Crystal record: Au2Ag6As (Immm)

This crystal was derived from Au2Ag6Sb (Immm) by replacing Sb by As.

Our DFT code relaxed the cell in r2SCAN, with our DFT code's soft PAW datasets, plane waves to 500 eV, Gaussian smearing of 0.1 eV. A copy was also relaxed with PBEsol (our DFT code), the machine-learned potential PET-OMAD-S and BEEF-vdW (VASP).

Computing times, on virtual CPUs of a shared AMD EPYC server
Method | k-points | One run
r2SCAN (our DFT code) | 10×10×10 | 1.8 min on 2 CPUs
PBEsol (our DFT code) | 10×10×10 | 2.5 min on 1 CPU
BEEF-vdW (VASP) | 10×10×10 | not given
r2SCAN+SOC (our DFT code) | 10×10×10 | 1.7 min on 6 CPUs
HSE06 (our DFT code) | 10×10×10 | 91 s on 16 CPUs
PET-OMAD-S | n/a | under 1 s on 1 CPU
One run is the wall time to compute the 9-atom cell from scratch, at fixed geometry with those k-points, plus any analysis of its bands, orbitals and charges, which differs between methods.

BEEF-vdW is a GGA with nonlocal correlation for dispersion forces, fitted with surface chemistry in mind. The density of states is a broadened average over interpolated bands, and can be 20% or more from the value at the Fermi level itself.

Orthorhombic, Immm (No. 71), with a = 2.869 Å, b = 8.700 Å, c = 12.647 Å
Ag 4g (0, 0.332, 0), 8l (0, 0.333, 0.3313)
As 2a (0, 0, 0)
Au 4i (0, 0, 0.3357)

Property | r2SCAN | PBEsol | PET-OMAD-S | BEEF-vdW
Formation energy (eV/atom) | 0.005 | 0.005 | 0.020 | 0.012
Volume per atom (Å³) | 17.53 | 16.89 | 16.90 | 18.69
Bulk modulus (GPa) | 109 | 126 | 116 | n/a
Density of states at E_F (states/eV per atom) | 0.28 | 0.31 | n/a | 0.32
Shear modulus (GPa) | 24 | 29 | 30 | n/a
Debye temperature from elasticity (K) | 186 | 202 | 205 | n/a
Highest phonon at Γ (cm⁻¹) | n/a | 155 | 154 | n/a

It has no band gap in r2SCAN. It has none in HSE06 either.

At 0 K, PBEsol finds no imaginary vibration at the zone centre, though PET-OMAD-S finds it unstable, with imaginary vibration in a supercell of 36 atoms (down to 37i cm⁻¹).